Relaxed structures: Ag14SnGe

One point defect at a time was put into Ag14SnGe: Ag vacancy (site 3 of 7); Ag vacancy (site 5 of 7). The perfect cell has 32 atoms. Its lattice was held, and the atoms relaxed.

Ag14SnGe (Amm2), relaxed in r2SCAN:
{"group": "Amm2", "cell": {"a": 9.481, "b": 5.966, "c": 10.061}, "sites": [["Ag", "2a", 0, 0, 0.0021], ["Ag", "2a", 0, 0, 0.5023], ["Ag", "4c", 0.246, 0, 0.8328], ["Ag", "4c", 0.2497, 0, 0.3322], ["Ag", "4d", 0, 0.2489, 0.2528], ["Ag", "4e", 0.5, 0.2475, 0.9167], ["Ag", "8f", 0.2453, 0.2476, 0.0814], ["Ge", "2b", 0.5, 0, 0.166], ["Sn", "2b", 0.5, 0, 0.6645]]}

Ag14SnGe (Amm2), relaxed in PBEsol:
{"group": "Amm2", "cell": {"a": 9.346, "b": 5.889, "c": 9.967}, "sites": [["Ag", "2a", 0, 0, 0.0021], ["Ag", "2a", 0, 0, 0.5023], ["Ag", "4c", 0.2467, 0, 0.8329], ["Ag", "4c", 0.2501, 0, 0.3322], ["Ag", "4d", 0, 0.2489, 0.2527], ["Ag", "4e", 0.5, 0.2479, 0.9162], ["Ag", "8f", 0.246, 0.2476, 0.0817], ["Ge", "2b", 0.5, 0, 0.1663], ["Sn", "2b", 0.5, 0, 0.6642]]}

A neutral Ag vacancy (site 3 of 7) in Ag14SnGe (Amm2), 32-atom cell, relaxed in r2SCAN:
31
Lattice="0 -5.9656 0 9.4808 0 0 0 0 10.061" pbc="T T T"
Ag 0.017 -2.983 0.011
Ag 0.02 0 0.008
Ag 2.324 -4.502 0.79
Ag 7.167 -4.486 0.814
Ag 2.324 -1.464 0.79
Ag 7.167 -1.48 0.814
Ge 4.695 0 1.606
Sn 4.75 -2.983 1.657
Ag 0.005 -4.485 2.54
Ag 0.005 -1.481 2.54
Ag 2.332 -2.983 3.348
Ag 2.364 0 3.339
Ag 7.107 0 3.333
Ag 7.165 -2.983 3.356
Ag 4.742 -4.466 4.193
Ag 4.742 -1.5 4.193
Ag 0.002 -2.983 5.071
Ag 0.002 0 5.064
Ag 2.325 -4.47 5.87
Ag 7.139 -4.472 5.856
Ag 2.325 -1.495 5.87
Ag 7.139 -1.494 5.856
Sn 4.665 0 6.727
Ge 4.708 -2.983 6.752
Ag 0.032 -4.484 7.588
Ag 0.032 -1.481 7.588
Ag 2.369 -2.983 8.369
Ag 7.136 -2.983 8.363
Ag 7.164 0 8.372
Ag 4.735 -4.495 9.214
Ag 4.735 -1.471 9.214

A neutral Ag vacancy (site 3 of 7) in Ag14SnGe (Amm2), 32-atom cell, relaxed in PBEsol:
31
Lattice="0 -5.8892 0 9.3458 0 0 0 0 9.9671" pbc="T T T"
Ag 0.018 -2.945 0.005
Ag 2.304 -4.443 0.784
Ag 7.06 -4.429 0.813
Ag 7.06 -1.46 0.813
Ag 2.304 -1.446 0.784
Sn 4.681 -2.945 1.64
Ge 4.65 0 1.615
Ag 0.006 -4.426 2.508
Ag 0.006 -1.463 2.508
Ag 2.307 -2.945 3.317
Ag 7.053 -2.945 3.332
Ag 2.334 0 3.305
Ag 7.002 0 3.309
Ag 4.671 -4.412 4.155
Ag 4.671 -1.477 4.155
Ag 9.343 -2.945 5.016
Ag 9.341 0 5.008
Ag 2.293 -4.41 5.811
Ag 7.026 -4.415 5.812
Ag 2.293 -1.479 5.811
Ag 7.026 -1.474 5.812
Ge 4.659 -2.945 6.662
Sn 4.58 0 6.681
Ag 0.031 -4.425 7.509
Ag 0.031 -1.464 7.509
Ag 2.348 -2.945 8.286
Ag 7.03 -2.945 8.294
Ag 7.05 0 8.302
Ag 4.669 -4.434 9.129
Ag 4.669 -1.455 9.129
Ag 0.026 0 9.966

A neutral Ag vacancy (site 5 of 7) in Ag14SnGe (Amm2), 32-atom cell, relaxed in r2SCAN:
31
Lattice="0 -5.9656 0 9.4808 0 0 0 0 10.061" pbc="T T T"
Ag 0 -0.017 0.049
Ag 0 -2.974 0.052
Ag 2.312 -4.49 0.834
Ag 7.168 -4.49 0.834
Ag 2.287 -1.48 0.842
Ag 7.194 -1.48 0.842
Ge 4.74 -5.952 1.667
Sn 4.74 -2.979 1.657
Ag 0 -4.498 2.549
Ag 2.281 -2.96 3.331
Ag 7.2 -2.96 3.331
Ag 2.326 -0.016 3.331
Ag 7.155 -0.016 3.331
Ag 4.74 -4.455 4.193
Ag 4.74 -1.499 4.167
Ag 0 -2.971 5.034
Ag 0 -0.027 5.028
Ag 2.308 -4.463 5.838
Ag 7.173 -4.463 5.838
Ag 2.325 -1.508 5.837
Ag 7.156 -1.508 5.837
Ge 4.74 -2.974 6.712
Sn 4.74 -0.001 6.685
Ag 0 -4.47 7.581
Ag 0 -1.501 7.578
Ag 2.358 -2.98 8.376
Ag 7.122 -2.98 8.376
Ag 2.325 -0.003 8.385
Ag 7.156 -0.003 8.385
Ag 4.74 -4.48 9.221
Ag 4.74 -1.47 9.233

A neutral Ag vacancy (site 5 of 7) in Ag14SnGe (Amm2), 32-atom cell, relaxed in PBEsol:
31
Lattice="0 -5.8892 0 9.3458 0 0 0 0 9.9671" pbc="T T T"
Ag 0 -2.936 0.043
Ag 0 -0.015 0.042
Ag 2.289 -4.432 0.828
Ag 7.057 -4.432 0.828
Ag 2.264 -1.46 0.839
Ag 7.082 -1.46 0.839
Sn 4.673 -2.941 1.639
Ge 4.673 -5.88 1.653
Ag 0 -4.437 2.52
Ag 2.261 -2.924 3.306
Ag 7.085 -2.924 3.306
Ag 2.301 -0.014 3.304
Ag 7.045 -0.014 3.304
Ag 4.673 -4.399 4.147
Ag 4.673 -1.477 4.125
Ag 0 -2.935 4.983
Ag 0 -0.023 4.979
Ag 2.284 -4.405 5.789
Ag 7.062 -4.405 5.789
Ag 2.299 -1.489 5.788
Ag 7.046 -1.489 5.788
Ge 4.673 -2.94 6.644
Sn 4.673 -0.001 6.62
Ag 0 -4.413 7.504
Ag 0 -1.481 7.502
Ag 2.331 -2.942 8.302
Ag 7.015 -2.942 8.302
Ag 2.301 -0.004 8.311
Ag 7.045 -0.004 8.311
Ag 4.673 -4.424 9.131
Ag 4.673 -1.456 9.139
